Relaxed structures: SiO2

Films of SiO2 with (100) faces were cut to different thicknesses. Each has the bulk's composition, and bare surfaces. The in-plane lattice was held at the bulk's, and all atoms relaxed.

The (100) surface of SiO2 (P42/mnm), 12.7 Å film, relaxed in PBE (VASP):
18
Lattice="4.2335 0 0 0 2.6935 0 0 0 25.2194" pbc="T T F"
O 2.725 0 6.414
Si 2.248 1.347 7.335
O 1.212 0 8.082
O 3.404 1.347 8.637
Si 0.041 0 9.426
O 0.852 1.347 10.243
O 2.972 0 10.736
Si 2.151 1.347 11.55
O 1.329 0 12.364
O 3.446 1.347 12.855
Si 0.035 0 13.669
O 0.855 1.347 14.484
O 2.969 0 14.977
Si 2.158 1.347 15.793
O 1.287 0 16.582
O 3.328 1.347 17.137
Si 0.131 0 17.885
O 0.609 1.347 18.806

The (100) surface of SiO2 (P42/mnm), 16.9 Å film, relaxed in PBE (VASP):
24
Lattice="4.2335 0 0 0 2.6935 0 0 0 29.4529" pbc="T T F"
O 2.717 0 6.411
Si 2.24 1.347 7.332
O 1.203 0 8.08
O 3.395 1.347 8.634
Si 0.032 0 9.424
O 0.843 1.347 10.241
O 2.963 0 10.732
Si 2.143 1.347 11.547
O 1.322 0 12.363
O 3.439 1.347 12.851
Si 0.025 0 13.667
O 0.845 1.347 14.483
O 2.962 0 14.97
Si 2.142 1.347 15.786
O 1.322 0 16.602
O 3.439 1.347 17.09
Si 0.026 0 17.906
O 0.846 1.347 18.721
O 2.96 0 19.212
Si 2.149 1.347 20.029
O 1.279 0 20.819
O 3.32 1.347 21.373
Si 0.123 0 22.121
O 0.6 1.347 23.042
